Crystal record: MgZnC4N4S4 (I-4)

This crystal was derived from CdHgC4N4S4 (I-4) by replacing Cd by Mg, then replacing Hg by Zn. Relaxed with PBEsol (Quantum ESPRESSO) in place of PBEsol (our DFT code), this cell has proportions that differ by 3%, so its geometry is uncertain.

Method
r2SCAN: meta-GGA DFT (our DFT code), gave the structure
G0W0@HSE06: many-body GW (VASP), at the r2SCAN geometry

Computing times, on virtual CPUs of a shared AMD EPYC server
Method | k-points | One run
r2SCAN (our DFT code) | 6×6×6 | 1.9 min on 1 CPU
r2SCAN+rVV10+SOC (our DFT code) | 6×6×6 | 95 s on 2 CPUs
TM (VASP) | 6×6×6 | not given
r2SCAN0 (our DFT code) | 4×4×4 | 94 s on 4 CPUs
HSE06 (VASP) | 3×3×3 | not given
G0W0@HSE06 (VASP) | 2×2×2 | not given
evGW@r2SCAN (VASP) | 2×2×2 | not given
One run is the wall time to compute the 14-atom cell from scratch, at fixed geometry with those k-points, plus any analysis of its bands, orbitals and charges, which differs between methods. Semilocal runs correct the energies, forces and stresses of r2SCAN0 (our DFT code) for a coarse k-mesh, and a single run's time leaves them out.

The G0W0@HSE06 gap is rough, as its basis and k-mesh aren't fully converged. The formation energy's elemental references include diamond-cubic C and the S8 molecule.

Structure
The crystal is tetragonal (I-4). Its primitive cell in extended XYZ format, in Å:
14
Lattice="0 0 -5.0068 5.4658 -5.4658 -2.5034 -5.4658 -5.4658 2.5034" pbc="T T T"
C -2.561 -4.735 -2.006
C -0.73 -8.027 -0.498
C 2.561 -6.196 -2.006
C 0.73 -2.905 -0.498
N -1.593 -4.98 -2.606
N -0.486 -7.059 0.103
N 1.593 -5.952 -2.606
N 0.486 -3.873 -4.904
S -3.892 -4.364 -1.126
S -1.102 -9.358 -1.378
S 3.892 -6.567 -6.133
S 1.102 -1.573 -1.378
Mg 0 -5.466 -3.755
Zn 0 0 0

Stability
At 0 K, r2SCAN finds no imaginary vibration at the zone centre.

Properties
Property | r2SCAN | G0W0@HSE06
Band gap (eV) | 4.44 | 7.01
Formation energy (eV/atom) | −0.207 | n/a
Volume per atom (Å³) | 21.37 | n/a

In r2SCAN the gap is indirect; the valence edge is mainly S p and N p. In Quantum ESPRESSO, PBEsol gives a volume per atom of 21.29 Å³ (while in our DFT code it gives 22.00 Å³). evGW@r2SCAN tends to overestimate gaps. The self-consistent evGW@r2SCAN in the program VASP gives a band gap of 7.60 eV. LDA in the program VASP disagrees on the volume per atom, giving 16.97 Å³. Local-orbital LDA in the program CP2K disagrees on the volume per atom, giving 17.07 Å³. Local-orbital AM05 in the program SIESTA has no result, as its relaxation didn't settle in 14 steps. The hybrid HSE06 in our DFT code has no result, as it relaxes the parent to another structure.